Computed properties of Pb5SnZnS7 (R3m)

This crystal was derived from Pb5SnZnTe7 (R3m; itself made from PbTe by substitution) by replacing Te by S.

We optimised the atoms and lattice with plane-wave r2SCAN in VASP, keeping the symmetry. For comparison we relaxed it with PBEsol (VASP) and the machine-learned potential MACE-MPA-0.

Computing times, on virtual CPUs of a shared AMD EPYC server
Method | k-points | One run
r2SCAN (VASP) | 7×7×7 | 3.1 min on 16 CPUs
PBEsol (VASP) | 7×7×7 | 3.2 min on 6 CPUs
OFR2 (VASP) | 7×7×7 | 7.7 min on 6 CPUs
MACE-MPA-0 | n/a | under 1 s on 1 CPU
One run is the wall time to compute the 14-atom cell from scratch, at fixed geometry with those k-points, plus any analysis of its bands, orbitals and charges, which differs between methods.

A machine-learned potential finds that this structure, once disturbed, distorts and gains at least 29 meV per atom. Spin-orbit coupling is left out of the properties listed below, though the crystal holds Pb. The formation energy's elemental references include the S8 molecule. A review of the runs doubts the band gap from PBEsol (VASP), as this method may have relaxed the cell to another structure than the given one.

Property | Method and value
Band gap (eV) | r2SCAN gives 0.46, PBEsol gives 0.00
Formation energy (eV/atom) | r2SCAN gives −0.595, PBEsol gives −0.503, MACE-MPA-0 gives −0.482
Volume per atom (Å³) | r2SCAN gives 25.00, PBEsol gives 23.85, MACE-MPA-0 gives 25.95
Harmonic-mean electron mass (m_e) | r2SCAN gives 0.291
Harmonic-mean hole mass (m_e) | r2SCAN gives 0.57

In r2SCAN the gap is indirect; the conduction edge is mainly Pb p and S s.

At 0 K, MACE-MPA-0 finds it unstable, with imaginary vibration at the zone centre (down to 38i cm⁻¹).

The crystal is trigonal (R3m). Its primitive cell in extended XYZ format, in Å:
14
Lattice="-4.0999 0 0 2.0499 -3.5506 0 2.0499 1.1835 24.0456" pbc="T T T"
Zn 0 0 15.571
Sn 2.05 -1.184 12.441
S 0 -2.367 23.812
S 0 0 20.211
S 2.05 -1.184 16.544
S 0 -2.367 13.933
S 0 0 10.573
S -2.05 -1.184 6.967
S 0 -2.367 3.367
Pb 2.05 -1.184 22.211
Pb 0 -2.367 18.613
Pb 0 -2.367 8.966
Pb 0 0 5.366
Pb -2.05 -1.184 1.766